Relaxed structures: AgCuIn4

One point defect at a time was put into AgCuIn4: Cu vacancy; In-on-Cu antisite; In vacancy. The perfect cell has 24 atoms. Its lattice was held, and the atoms relaxed.

A neutral Cu vacancy in AgCuIn4 (I422), 24-atom cell, relaxed in PBEsol:
{"group": "I422", "cell": {"a": 9.578, "c": 10.694}, "sites": [["Ag", "4c", 0, 0.5, 0], ["Ag", "4e", 0, 0, 0.2578], ["Cu", "2a", 0, 0, 0], ["Cu", "4d", 0, 0.5, 0.25], ["In", "16k", 0.0874, 0.2489, 0.872], ["In", "16k", 0.0947, 0.2483, 0.3775]]}

A neutral In-on-Cu antisite in AgCuIn4 (I422), 24-atom cell, relaxed in PBEsol:
{"group": "I422", "cell": {"a": 9.578, "c": 10.694}, "sites": [["Ag", "4c", 0, 0.5, 0], ["Ag", "4e", 0, 0, 0.2425], ["Cu", "2a", 0, 0, 0], ["Cu", "4d", 0, 0.5, 0.25], ["In", "2b", 0, 0, 0.5], ["In", "16k", 0.0939, 0.2612, 0.3663], ["In", "16k", 0.0964, 0.2507, 0.8777]]}

A neutral In vacancy in AgCuIn4 (I422), 24-atom cell, relaxed in PBEsol:
23
Lattice="6.7726 0 -5.3469 0 6.7726 -5.3469 6.7726 0 5.3469" pbc="T T T"
In 9.099 5.709 -6.788
In 5.525 4.54 -6.44
Cu 10.159 3.429 -5.372
Ag 6.779 0.01 -5.332
In 9.126 1.033 -4.01
In 5.655 2.321 -4.021
In 1.074 4.425 -4.022
In 7.837 4.504 -3.999
In 11.316 5.615 -4.01
Ag 3.374 3.353 -2.699
Ag 10.148 3.38 -2.688
Cu 6.73 0 -2.648
In 5.619 4.634 -1.58
In 11.253 0.992 -1.463
In 1.032 2.392 -1.325
In 7.767 2.355 -1.348
In 4.45 1.06 -1.232
In 9.167 5.679 -1.211
Ag 6.806 0.013 0.026
Cu 10.085 3.215 -0.026
In 9.182 0.977 1.337
In 5.733 2.312 1.348
Cu 6.944 0.074 2.7
